Tetragonal ZrRuN from first principles

ZrRuN was modelled from ZrWN (P4/nmm; itself made from NbCrN by substitution) by replacing W by Ru.

How was it computed?
PBEsol: plane-wave DFT, gave the structure
HSEsol: hybrid DFT, at the PBEsol geometry

Computing times, on virtual CPUs of a shared Intel Xeon (Granite Rapids) server
Method | k-points | One run
PBEsol | 13×13×4 | 2.8 min on 1 CPU
r2SCAN | 13×13×4 | 3 min on 1 CPU
HSEsol | 7×7×2 | 2 min on 2 CPUs
One run is the wall time to compute the 6-atom cell from scratch, at fixed geometry with those k-points, plus any analysis of its bands, orbitals and charges, which differs between methods.

A machine-learned potential finds that this structure, once disturbed, distorts and gains at least 117 meV per atom. PBEsol: This metal's phonons change too much with the k-mesh or smearing to give. The plasma energy is the unscreened one, from the bands' slopes on the Fermi surface, which was sampled on a fine grid of its own, and not on the k-mesh. It is not the plasmon's energy, which is shifted by transitions between bands. Among metals that have been measured, Drude fits to optical data mostly come within 10% of such values for simple and noble metals. They are up to about 40% lower for transition metals and their compounds, and lower still for strongly correlated ones. The mean over directions is a root mean square, and can be far from the value in any one direction: here the values in the basal plane and along c differ by a factor of up to 2.7. The spins were started parallel, and another order may lie lower.

What does the calculation predict?
Method | Formation energy (eV/atom) | Spin moment per atom (μB) | Volume per atom (Å³) | Drude plasma energy (mean over directions), in eV
PBEsol | −0.001 | 0.14 | 13.65 | 4.62
HSEsol | n/a | 0.26 | n/a | n/a

It has no band gap in PBEsol, and the states at the Fermi level are mainly Ru d and Zr d.

What is known of its stability?
At 0 K, PBEsol finds it unstable against strain.

Where are the atoms?
The crystal is tetragonal (P4/nmm). Its primitive cell in fractional coordinates:
a, b, c = 3.002, 3.002, 9.084 Å; α, β, γ = 90°, 90°, 90°
N 0 0.5 0.1131
N 0.5 0 0.8869
Zr 0 0.5 0.3456
Zr 0.5 0 0.6544
Ru 0.5 0 0.1308
Ru 0 0.5 0.8692